Hexagonal Ho2MnSi3 from first principles

The starting structure is that of Ce2RhSi3 (P6/mmm), with Ce replaced by Ho, and Rh replaced by Mn.

VASP relaxed the atoms and the lattice in PBE, with PBE PAW potentials (Si, Mn_pv, Ho_3), a 520 eV cutoff, Gaussian smearing of 0.1 eV and 4×4×7 k-points along the computed cell's own vectors. The spins are collinear and spin–orbit coupling is left out, so no moment has an orbital part. An atom's moment is the part within a sphere round it, so the atoms' moments needn't add up to the cell's. In a test, such moments on V to Ni lay typically 0.2 to 0.4 μB from measured ordered moments. In a test, a search of spin orders like the one below ended with antiparallel spins for three in four known antiferromagnets, and with parallel ones for seven in eight ferromagnets.

Computing times, on virtual CPUs of a shared server
Method | k-points | Work | Runs | Total CPU time
PBE (VASP) | 4×4×7 | 1 cell of 12 atoms, relaxed | 6 | 3.8 h
A total includes any relaxation, mostly from another method's geometry, and further runs for band edges, spin states, other properties or references, whose cells and meshes can differ.

The 4f electrons of Ho are frozen in the core, as in Ho³⁺, so no computed moment includes theirs. By Hund's rules the free ion has 10 μB, from spin and orbit together, and a crystal's field can lower that. The PBE formation energy is against the pure elements, each relaxed by the same method, and has no fitted corrections. In a test on known compounds, such values lay typically 0.05 eV per atom from measured enthalpies, and over 0.18 in one case of ten. It doesn't show whether the crystal is stable against other compounds.

Property | Method and value
Net spin moment of the 12-atom cell, without the 4f electrons of Ho | PBE gives 4.07 μB
Formation energy | PBE gives −0.608 eV/atom
Volume | PBE gives 18.64 Å³ per atom

In PBE the state given has parallel spins, and no gap or one of under 0.1 eV. Its spins started with sizes of 4 μB on Mn. The crystal was first relaxed from a start with parallel spins, and two other patterns of signs were then tried at that geometry. The first state is the one given. The nearest other had antiparallel spins that cancel, and lay 23 meV per atom of Mn above it. An order that wasn't tried may lie lower. The relaxation kept the symmetry of the atoms and their starting spins. Any distortions of under 0.02 Å were then averaged out.

The crystal is hexagonal (P6/mmm). Its 12-atom cell in fractional coordinates:
a, b, c = 8.148, 8.148, 3.891 Å; α, β, γ = 90°, 90°, 120°
Si 0.1685 0.8315 0
Si 0.1685 0.3371 0
Si 0.6629 0.8315 0
Si 0.3371 0.1685 0
Si 0.8315 0.6629 0
Si 0.8315 0.1685 0
Mn 0.3333 0.6667 0
Mn 0.6667 0.3333 0
Ho 0 0 0.5
Ho 0.5 0.5 0.5
Ho 0.5 0 0.5
Ho 0 0.5 0.5

Spin moments in μB, without the 4f electrons of Ho, in the same order of atoms:
PBE: −0.02 −0.02 −0.02 −0.02 −0.02 −0.02 2.29 2.29 0.10 −0.14 −0.14 −0.14